Relaxed structures: TaAl3

In TaAl3, one Al atom in 27 (site 2 of 2) was replaced by As or In. All runs used one cell of 36 atoms, in which the atoms and the lattice relaxed.

As substituting for Al (site 2 of 2) in TaAl3 (I4/mmm), 1 in 27, relaxed in r2SCAN:
{"group": "I-4m2", "cell": {"a": 11.532, "c": 8.483}, "sites": [["Al", "2a", 0, 0, 0], ["Al", "2d", 0, 0.5, 0.75], ["Al", "8g", 0.1669, 0.1669, 0], ["Al", "8g", 0.1684, 0.1684, 0.5], ["Al", "8h", 0.1666, 0.3334, 0.25], ["Al", "8i", 0, 0.1704, 0.7603], ["Al", "8i", 0, 0.3327, 0.5], ["Al", "8i", 0, 0.3346, 0.0015], ["As", "2b", 0, 0, 0.5], ["Ta", "2c", 0, 0.5, 0.25], ["Ta", "8h", 0.1667, 0.3333, 0.75], ["Ta", "8i", 0, 0.1631, 0.2531]]}

As substituting for Al (site 2 of 2) in TaAl3 (I4/mmm), 1 in 27, relaxed in PBEsol:
{"group": "I-4m2", "cell": {"a": 11.514, "c": 8.476}, "sites": [["Al", "2b", 0, 0, 0.5], ["Al", "2c", 0, 0.5, 0.25], ["Al", "8g", 0.1668, 0.1668, 0.5], ["Al", "8g", 0.1684, 0.1684, 0], ["Al", "8h", 0.1666, 0.3334, 0.75], ["Al", "8i", 0, 0.1702, 0.2584], ["Al", "8i", 0, 0.3327, 0.9999], ["Al", "8i", 0, 0.3344, 0.5015], ["As", "2a", 0, 0, 0], ["Ta", "2d", 0, 0.5, 0.75], ["Ta", "8h", 0.1667, 0.3333, 0.25], ["Ta", "8i", 0, 0.1631, 0.7531]]}

As substituting for Al (site 2 of 2) in TaAl3 (I4/mmm), 1 in 27, relaxed in r2SCAN+SOC:
{"group": "I-4m2", "cell": {"a": 11.531, "c": 8.48}, "sites": [["Al", "2a", 0, 0, 0], ["Al", "2d", 0, 0.5, 0.75], ["Al", "8g", 0.1669, 0.1669, 0], ["Al", "8g", 0.1684, 0.1684, 0.5], ["Al", "8h", 0.1666, 0.3334, 0.25], ["Al", "8i", 0, 0.1704, 0.7603], ["Al", "8i", 0, 0.3326, 0.4999], ["Al", "8i", 0, 0.3346, 0.0016], ["As", "2b", 0, 0, 0.5], ["Ta", "2c", 0, 0.5, 0.25], ["Ta", "8h", 0.1667, 0.3333, 0.75], ["Ta", "8i", 0, 0.163, 0.2531]]}

As substituting for Al (site 2 of 2) in TaAl3 (I4/mmm), 1 in 27, relaxed in HSE06:
{"group": "I-4m2", "cell": {"a": 11.531, "c": 8.501}, "sites": [["Al", "2b", 0, 0, 0.5], ["Al", "2c", 0, 0.5, 0.25], ["Al", "8g", 0.1668, 0.1668, 0.5], ["Al", "8g", 0.1685, 0.1685, 0], ["Al", "8h", 0.1666, 0.3334, 0.75], ["Al", "8i", 0, 0.1704, 0.2587], ["Al", "8i", 0, 0.3327, 0.9999], ["Al", "8i", 0, 0.3345, 0.5013], ["As", "2a", 0, 0, 0], ["Ta", "2d", 0, 0.5, 0.75], ["Ta", "8h", 0.1667, 0.3333, 0.25], ["Ta", "8i", 0, 0.163, 0.7534]]}

In substituting for Al (site 2 of 2) in TaAl3 (I4/mmm), 1 in 27, relaxed in r2SCAN:
{"group": "I-4m2", "cell": {"a": 11.543, "c": 8.549}, "sites": [["Al", "2b", 0, 0, 0.5], ["Al", "2c", 0, 0.5, 0.25], ["Al", "8g", 0.1664, 0.1664, 0.5], ["Al", "8g", 0.1697, 0.1697, 0], ["Al", "8h", 0.1664, 0.3336, 0.75], ["Al", "8i", 0, 0.1678, 0.257], ["Al", "8i", 0, 0.3325, 0.0001], ["Al", "8i", 0, 0.3344, 0.5003], ["In", "2a", 0, 0, 0], ["Ta", "2d", 0, 0.5, 0.75], ["Ta", "8h", 0.1667, 0.3333, 0.25], ["Ta", "8i", 0, 0.1689, 0.7461]]}

In substituting for Al (site 2 of 2) in TaAl3 (I4/mmm), 1 in 27, relaxed in PBEsol:
{"group": "I-4m2", "cell": {"a": 11.522, "c": 8.541}, "sites": [["Al", "2b", 0, 0, 0.5], ["Al", "2c", 0, 0.5, 0.25], ["Al", "8g", 0.1664, 0.1664, 0.5], ["Al", "8g", 0.1696, 0.1696, 0], ["Al", "8h", 0.1665, 0.3335, 0.75], ["Al", "8i", 0, 0.1677, 0.256], ["Al", "8i", 0, 0.3326, 0], ["Al", "8i", 0, 0.3344, 0.5002], ["In", "2a", 0, 0, 0], ["Ta", "2d", 0, 0.5, 0.75], ["Ta", "8h", 0.1667, 0.3333, 0.25], ["Ta", "8i", 0, 0.1689, 0.7461]]}

In substituting for Al (site 2 of 2) in TaAl3 (I4/mmm), 1 in 27, relaxed in r2SCAN+SOC:
{"group": "I-4m2", "cell": {"a": 11.542, "c": 8.544}, "sites": [["Al", "2a", 0, 0, 0], ["Al", "2d", 0, 0.5, 0.75], ["Al", "8g", 0.1664, 0.1664, 0], ["Al", "8g", 0.1697, 0.1697, 0.5], ["Al", "8h", 0.1664, 0.3336, 0.25], ["Al", "8i", 0, 0.1678, 0.757], ["Al", "8i", 0, 0.3326, 0.5001], ["Al", "8i", 0, 0.3344, 0.0003], ["In", "2b", 0, 0, 0.5], ["Ta", "2c", 0, 0.5, 0.25], ["Ta", "8h", 0.1667, 0.3333, 0.75], ["Ta", "8i", 0, 0.1689, 0.2461]]}

In substituting for Al (site 2 of 2) in TaAl3 (I4/mmm), 1 in 27, relaxed in HSE06:
{"group": "I-4m2", "cell": {"a": 11.542, "c": 8.571}, "sites": [["Al", "2a", 0, 0, 0], ["Al", "2d", 0, 0.5, 0.75], ["Al", "8g", 0.1663, 0.1663, 0], ["Al", "8g", 0.1698, 0.1698, 0.5], ["Al", "8h", 0.1664, 0.3336, 0.25], ["Al", "8i", 0, 0.1678, 0.7561], ["Al", "8i", 0, 0.3326, 0.5], ["Al", "8i", 0, 0.3343, 0.0004], ["In", "2b", 0, 0, 0.5], ["Ta", "2c", 0, 0.5, 0.25], ["Ta", "8h", 0.1667, 0.3333, 0.75], ["Ta", "8i", 0, 0.1689, 0.246]]}
